Relaxed structures: ZnTe

Hydrostatic pressure was applied to ZnTe. The atoms and the lattice relaxed at each pressure.

ZnTe (P6422), at 2 GPa, relaxed in HSE06 (VASP):
{"group": "P6_422", "cell": {"a": 4.258, "c": 9.632}, "sites": [["Te", "3d", 0, 0.5, "5/6"], ["Zn", "3c", 0, 0.5, "1/3"]]}

ZnTe (P6422), at 2 GPa, relaxed in PBEsol (VASP):
{"group": "P6_422", "cell": {"a": 4.215, "c": 9.489}, "sites": [["Te", "3d", 0, 0.5, "5/6"], ["Zn", "3c", 0, 0.5, "1/3"]]}

ZnTe (P6422), at 2 GPa, relaxed in r2SCAN (VASP):
{"group": "P6_422", "cell": {"a": 4.245, "c": 9.626}, "sites": [["Te", "3d", 0, 0.5, "5/6"], ["Zn", "3c", 0, 0.5, "1/3"]]}

ZnTe (P6422), at 4 GPa, relaxed in HSE06 (VASP):
{"group": "P6_422", "cell": {"a": 4.211, "c": 9.552}, "sites": [["Te", "3d", 0, 0.5, "5/6"], ["Zn", "3c", 0, 0.5, "1/3"]]}

ZnTe (P6422), at 4 GPa, relaxed in PBEsol (VASP):
{"group": "P6_422", "cell": {"a": 4.17, "c": 9.418}, "sites": [["Te", "3d", 0, 0.5, "5/6"], ["Zn", "3c", 0, 0.5, "1/3"]]}

ZnTe (P6422), at 4 GPa, relaxed in r2SCAN (VASP):
{"group": "P6_422", "cell": {"a": 4.201, "c": 9.549}, "sites": [["Te", "3d", 0, 0.5, "5/6"], ["Zn", "3c", 0, 0.5, "1/3"]]}

ZnTe (P6422), at 6 GPa, relaxed in HSE06 (VASP):
{"group": "P6_422", "cell": {"a": 4.169, "c": 9.484}, "sites": [["Te", "3d", 0, 0.5, "5/6"], ["Zn", "3c", 0, 0.5, "1/3"]]}

ZnTe (P6422), at 6 GPa, relaxed in PBEsol (VASP):
{"group": "P6_422", "cell": {"a": 4.13, "c": 9.355}, "sites": [["Te", "3d", 0, 0.5, "5/6"], ["Zn", "3c", 0, 0.5, "1/3"]]}

ZnTe (P6422), at 6 GPa, relaxed in r2SCAN (VASP):
{"group": "P6_422", "cell": {"a": 4.16, "c": 9.482}, "sites": [["Te", "3d", 0, 0.5, "5/6"], ["Zn", "3c", 0, 0.5, "1/3"]]}

ZnTe (P6422), at 8 GPa, relaxed in HSE06 (VASP):
{"group": "P6_422", "cell": {"a": 4.132, "c": 9.424}, "sites": [["Te", "3d", 0, 0.5, "5/6"], ["Zn", "3c", 0, 0.5, "1/3"]]}

ZnTe (P6422), at 8 GPa, relaxed in PBEsol (VASP):
{"group": "P6_422", "cell": {"a": 4.095, "c": 9.3}, "sites": [["Te", "3d", 0, 0.5, "5/6"], ["Zn", "3c", 0, 0.5, "1/3"]]}

ZnTe (P6422), at 8 GPa, relaxed in r2SCAN (VASP):
{"group": "P6_422", "cell": {"a": 4.123, "c": 9.427}, "sites": [["Te", "3d", 0, 0.5, "5/6"], ["Zn", "3c", 0, 0.5, "1/3"]]}
